Relaxed structures: EuTaO4

One point defect at a time was put into EuTaO4: Ta vacancy; Eu interstitial. The perfect cell has 24 atoms. Its lattice was held, and the atoms relaxed.

A neutral Ta vacancy in EuTaO4 (C2/c), 24-atom cell, spin-polarized, relaxed in PBEsol:
23
Lattice="0.2437 -5.5001 3.8894 0.2437 5.5001 3.8894 -7.0269 0 -0.0023" pbc="T T T"
O -2.376 -0.367 0.832
O -6.285 -0.367 1.11
O -4.588 -2.376 2.496
O -1.134 3.176 2.606
Ta -5.875 -1.031 2.839
Eu -2.434 -1.431 2.878
O -4.195 0.075 3.035
Eu -5.984 4.069 2.954
O -0.721 0.343 3.054
O -0.257 -2.324 3.228
O -3.83 3.124 3.336
O -2.456 -2.88 4.539
O -6.215 2.3 4.495
O -5.941 -0.315 4.73
Eu -0.574 -4.029 4.861
Ta -0.574 1.074 4.861
Eu -4.087 1.375 4.86
O -2.233 -0.315 4.99
O -5.718 -2.88 5.182
O -1.959 2.3 5.226
O -3.979 0.075 6.686
O -0.426 0.343 6.669
Ta -2.3 -1.031 6.882

A neutral Eu interstitial in EuTaO4 (C2/c), 24-atom cell, spin-polarized, relaxed in PBEsol:
25
Lattice="0.2437 -5.5001 3.8894 0.2437 5.5001 3.8894 -7.0269 0 -0.0023" pbc="T T T"
O -2.569 -0.36 0.86
Ta -4.195 1.012 1.035
O -6.083 -0.265 1.056
Eu -0.975 1.478 1.174
O -4.672 -2.206 2.477
O -1.103 3.177 2.665
O -4.173 0.267 2.807
Eu -5.966 -3.958 2.915
Eu -2.452 -1.53 2.916
Ta -5.966 -0.879 2.915
Eu -5.966 3.872 2.915
O -0.732 0.267 3.025
O -3.802 3.177 3.167
O -0.233 -2.206 3.355
O -2.741 -3.151 4.566
O -6.282 2.237 4.591
Eu -3.93 1.478 4.658
O -5.849 -0.265 4.774
Ta -0.709 1.012 4.797
O -2.336 -0.36 4.973
O -5.406 -3.263 5.129
O -1.92 2.349 5.156
O -0.602 0.361 6.656
Ta -2.209 -1.059 6.806
O -3.815 0.361 6.956
